Relaxed structures: Ag3LiS2

A uniaxial stress strained Ag3LiS2 along [100]. Positive strain is tensile. Indices refer to the conventional cell of the ordered crystal (Ibam). The atoms and the rest of the lattice relaxed, so that the only stress is the imposed one.

Ag3LiS2 (Ibam), -1.5% uniaxial strain along [100], relaxed in PBEsol (Quantum ESPRESSO):
{"group": "Ibam", "cell": {"a": 6.69, "b": 11.941, "c": 6.196}, "sites": [["Ag", "4c", 0, 0, 0], ["Ag", "8e", 0.25, 0.25, 0.25], ["Li", "4b", 0, 0.5, 0.25], ["S", "8j", 0.2045, 0.3949, 0.5]]}

Ag3LiS2 (Ibam), -0.75% uniaxial strain along [100], relaxed in PBEsol (Quantum ESPRESSO):
{"group": "Ibam", "cell": {"a": 6.741, "b": 11.889, "c": 6.192}, "sites": [["Ag", "4c", 0, 0, 0], ["Ag", "8e", 0.25, 0.25, 0.25], ["Li", "4b", 0, 0.5, 0.25], ["S", "8j", 0.2053, 0.3956, 0.5]]}

Ag3LiS2 (Ibam), +0.75% uniaxial strain along [100], relaxed in PBEsol (Quantum ESPRESSO):
{"group": "Ibam", "cell": {"a": 6.842, "b": 11.775, "c": 6.18}, "sites": [["Ag", "4c", 0, 0, 0], ["Ag", "8e", 0.25, 0.25, 0.25], ["Li", "4b", 0, 0.5, 0.25], ["S", "8j", 0.2067, 0.3972, 0.5]]}

Ag3LiS2 (Ibam), +1.5% uniaxial strain along [100], relaxed in PBEsol (Quantum ESPRESSO):
{"group": "Ibam", "cell": {"a": 6.893, "b": 11.716, "c": 6.177}, "sites": [["Ag", "4c", 0, 0, 0], ["Ag", "8e", 0.25, 0.25, 0.25], ["Li", "4b", 0, 0.5, 0.25], ["S", "8j", 0.2074, 0.398, 0.5]]}

Ag3LiS2 (Ibam), +1.5% uniaxial strain along [100], other dimensions held, relaxed in PBEsol (Quantum ESPRESSO):
{"group": "Ibam", "cell": {"a": 6.893, "b": 11.829, "c": 6.183}, "sites": [["Ag", "4c", 0, 0, 0], ["Ag", "8e", 0.25, 0.25, 0.25], ["Li", "4b", 0, 0.5, 0.25], ["S", "8j", 0.2085, 0.3971, 0.5]]}
